Relaxed structures: RhCo2

In RhCo2, every Co atom was replaced by Ni, Cu or Pt. Each began in the structure of RhCo2, and the atoms and the lattice relaxed within its symmetry.

RhCo2 (P-3m1), spin-polarized, relaxed in PBEsol (VASP):
{"group": "P-3m1", "cell": {"a": 2.568, "c": 6.152}, "sites": [["Co", "2d", "1/3", "2/3", 0.3449], ["Rh", "1a", 0, 0, 0]]}

RhNi2 (P-3m1), spin-polarized, relaxed in PBEsol (VASP):
{"group": "P-3m1", "cell": {"a": 2.571, "c": 6.132}, "sites": [["Ni", "2d", "1/3", "2/3", 0.3411], ["Rh", "1a", 0, 0, 0]]}

RhCu2 (P-3m1), relaxed in PBEsol (VASP):
{"group": "P-3m1", "cell": {"a": 2.605, "c": 6.258}, "sites": [["Cu", "2d", "1/3", "2/3", 0.3403], ["Rh", "1a", 0, 0, 0]]}

RhPt2 (P-3m1), relaxed in PBEsol (VASP):
{"group": "P-3m1", "cell": {"a": 2.741, "c": 6.696}, "sites": [["Pt", "2d", "1/3", "2/3", 0.3281], ["Rh", "1a", 0, 0, 0]]}

RhCu2 (P-3m1), held on the lattice of RhCo2, relaxed in PBEsol (VASP):
{"group": "P-3m1", "cell": {"a": 2.568, "c": 6.152}, "sites": [["Cu", "2d", "1/3", "2/3", 0.3412], ["Rh", "1a", 0, 0, 0]]}
